Relaxed structures: Cu5Zn6

Films of Cu5Zn6 were cut with (001) or (010) faces. Each has the bulk's composition, and bare surfaces. The in-plane lattice was held at the bulk's, and all atoms relaxed.

The (001) surface of Cu5Zn6 (Immm), 11.3 Å film, relaxed in r2SCAN:
22
Lattice="6.0088 0 0 0 4.0148 0 0 0 22.9728" pbc="T T F"
Cu 0 0 6.431
Zn 1.387 2.007 6.579
Zn 4.622 2.007 6.579
Cu 3.004 0 6.771
Cu 3.004 2.007 8.508
Zn 1.313 0 8.552
Zn 4.696 0 8.552
Cu 3.004 0 10.44
Zn 1.371 2.007 10.356
Zn 4.637 2.007 10.356
Cu 0 0 10.712
Cu 3.004 2.007 12.261
Cu 0 2.007 12.533
Zn 1.633 0 12.617
Zn 4.376 0 12.617
Zn 1.691 2.007 14.421
Zn 4.317 2.007 14.421
Cu 0 0 14.465
Cu 0 2.007 16.201
Zn 1.617 0 16.394
Zn 4.391 0 16.394
Cu 3.004 2.007 16.542

The (001) surface of Cu5Zn6 (Immm), 11.3 Å film, relaxed in PBEsol:
22
Lattice="6.2187 0 0 0 3.9661 0 0 0 22.9728" pbc="T T F"
Cu 0 0 6.55
Zn 1.426 1.983 6.774
Zn 4.793 1.983 6.774
Cu 3.109 0 6.973
Zn 1.318 0 8.644
Zn 4.901 0 8.644
Cu 3.109 1.983 8.63
Cu 3.109 0 10.43
Zn 1.381 1.983 10.383
Zn 4.838 1.983 10.383
Cu 0 0 10.803
Cu 3.109 1.983 12.17
Cu 0 1.983 12.543
Zn 1.728 0 12.589
Zn 4.49 0 12.589
Cu 0 0 14.343
Zn 1.791 1.983 14.329
Zn 4.427 1.983 14.329
Cu 0 1.983 15.999
Zn 1.683 0 16.198
Zn 4.535 0 16.198
Cu 3.109 1.983 16.423

The (010) surface of Cu5Zn6 (Immm), 9.4 Å film, relaxed in r2SCAN:
33
Lattice="11.8827 0 0 0 4.0148 0 0 0 22.0619" pbc="T T F"
Zn 0 2.007 6.683
Zn 1.492 0 6.797
Zn 10.391 0 6.797
Cu 2.267 2.007 7.914
Cu 9.615 2.007 7.914
Cu 3.971 0 8.114
Cu 7.912 0 8.114
Cu 5.941 2.007 8.076
Zn 1.846 0 9.421
Zn 10.036 0 9.421
Zn 0 2.007 9.361
Zn 4.053 2.007 9.62
Zn 7.829 2.007 9.62
Zn 5.941 0 9.66
Cu 0 0 11.031
Cu 3.794 0 11.031
Cu 8.088 0 11.031
Cu 1.933 2.007 11.031
Cu 9.95 2.007 11.031
Zn 5.941 0 12.401
Zn 4.053 2.007 12.442
Zn 7.829 2.007 12.442
Zn 1.846 0 12.641
Zn 10.036 0 12.641
Zn 0 2.007 12.701
Cu 3.971 0 13.948
Cu 7.912 0 13.948
Cu 5.941 2.007 13.985
Cu 2.267 2.007 14.148
Cu 9.615 2.007 14.148
Zn 1.492 0 15.265
Zn 10.391 0 15.265
Zn 0 2.007 15.379

The (010) surface of Cu5Zn6 (Immm), 9.4 Å film, relaxed in PBEsol:
33
Lattice="11.4451 0 0 0 3.9661 0 0 0 22.0619" pbc="T T F"
Zn 0 1.983 6.57
Zn 1.496 0 6.657
Zn 9.949 0 6.657
Cu 2.284 1.983 7.766
Cu 9.161 1.983 7.766
Cu 3.916 0 8.019
Cu 7.529 0 8.019
Cu 5.723 1.983 8.021
Zn 0 1.983 9.214
Zn 1.753 0 9.298
Zn 9.692 0 9.298
Zn 3.885 1.983 9.62
Zn 7.56 1.983 9.62
Zn 5.723 0 9.716
Cu 0 0 11.031
Cu 3.546 0 11.031
Cu 7.899 0 11.031
Cu 1.766 1.983 11.031
Cu 9.679 1.983 11.031
Zn 5.723 0 12.346
Zn 3.885 1.983 12.442
Zn 7.56 1.983 12.442
Zn 1.753 0 12.764
Zn 9.692 0 12.764
Zn 0 1.983 12.847
Cu 3.916 0 14.043
Cu 7.529 0 14.043
Cu 5.723 1.983 14.041
Cu 2.284 1.983 14.296
Cu 9.161 1.983 14.296
Zn 1.496 0 15.405
Zn 9.949 0 15.405
Zn 0 1.983 15.492
